Relaxed structures: U2RuGa8

The amount of In in U2RuGa8 was varied, by putting it in place of one Ga atom (site 2 of 3) in cells of 44, 22 and 11 atoms. In each cell the atoms and the lattice relaxed.

U2RuGa8 (P4/mmm), spin-polarized, not the ground state, relaxed in TM (VASP):
{"group": "P4/mmm", "cell": {"a": 4.241, "c": 10.99}, "sites": [["Ga", "2e", 0, 0.5, 0.5], ["Ga", "2h", 0.5, 0.5, 0.3082], ["Ga", "4i", 0, 0.5, 0.1232], ["Ru", "1a", 0, 0, 0], ["U", "2g", 0, 0, 0.3091]]}

In substituting for Ga (site 2 of 3) in U2RuGa8 (P4/mmm), 3.12% In, spin-polarized, not the ground state, relaxed in PBEsol (our DFT code):
{"group": "I4mm", "cell": {"a": 8.536, "c": 21.735}, "sites": [["Ga", "2a", 0, 0, 0.096], ["Ga", "2a", 0, 0, 0.4052], ["Ga", "2a", 0, 0, 0.9038], ["Ga", "4b", 0, 0.5, 0.0958], ["Ga", "4b", 0, 0.5, 0.4036], ["Ga", "8d", 0, 0.2492, 0.1892], ["Ga", "8d", 0, 0.2496, 0.8117], ["Ga", "8d", 0, 0.2498, 0.312], ["Ga", "8d", 0, 0.2499, 0.9992], ["Ga", "8d", 0, 0.2552, 0.6884], ["Ga", "8d", 0, 0.2571, 0.4997], ["In", "2a", 0, 0, 0.5942], ["Ru", "8c", 0.25, 0.25, 0.2503], ["U", "8c", 0.245, 0.245, 0.0959], ["U", "8c", 0.25, 0.25, 0.904]]}

In substituting for Ga (site 2 of 3) in U2RuGa8 (P4/mmm), 6.25% In, spin-polarized, not the ground state, relaxed in PBEsol (our DFT code):
{"group": "I4mm", "cell": {"a": 6.074, "c": 21.648}, "sites": [["Ga", "2a", 0, 0, 0.1548], ["Ga", "2a", 0, 0, 0.6532], ["Ga", "2a", 0, 0, 0.8458], ["Ga", "8c", 0.2432, 0.2432, 0.749], ["Ga", "8c", 0.2457, 0.2457, 0.9392], ["Ga", "8c", 0.2498, 0.2498, 0.0621], ["In", "2a", 0, 0, 0.3442], ["Ru", "4b", 0, 0.5, 0.0006], ["U", "4b", 0, 0.5, 0.1537], ["U", "4b", 0, 0.5, 0.346]]}

In substituting for Ga (site 2 of 3) in U2RuGa8 (P4/mmm), 12.5% In, spin-polarized, not the ground state, relaxed in PBEsol (our DFT code):
11
Lattice="0 4.3368 0 0 0 4.3368 10.8012 0 0" pbc="T T T"
Ru 0.027 0 0
U 3.312 0 0
U 7.477 0 0
Ga 1.344 2.168 0
Ga 5.357 2.168 0
Ga 9.511 2.168 0
Ga 1.344 0 2.168
Ga 5.357 0 2.168
Ga 9.511 0 2.168
Ga 3.315 2.168 2.168
In 7.449 2.168 2.168

In substituting for Ga (site 2 of 3) in U2RuGa8 (P4/mmm), 12.5% In, spin-polarized, not the ground state, relaxed in LDA (VASP) (doubtful):
11
Lattice="0 4.2949 0 0 0 4.2949 10.6619 0 0" pbc="T T T"
Ru 0.023 0 0
U 3.26 0 0
U 7.395 0 0
Ga 1.333 2.147 0
Ga 5.289 2.147 0
Ga 9.381 2.147 0
Ga 1.333 0 2.147
Ga 5.289 0 2.147
Ga 9.381 0 2.147
Ga 3.28 2.147 2.147
In 7.346 2.147 2.147
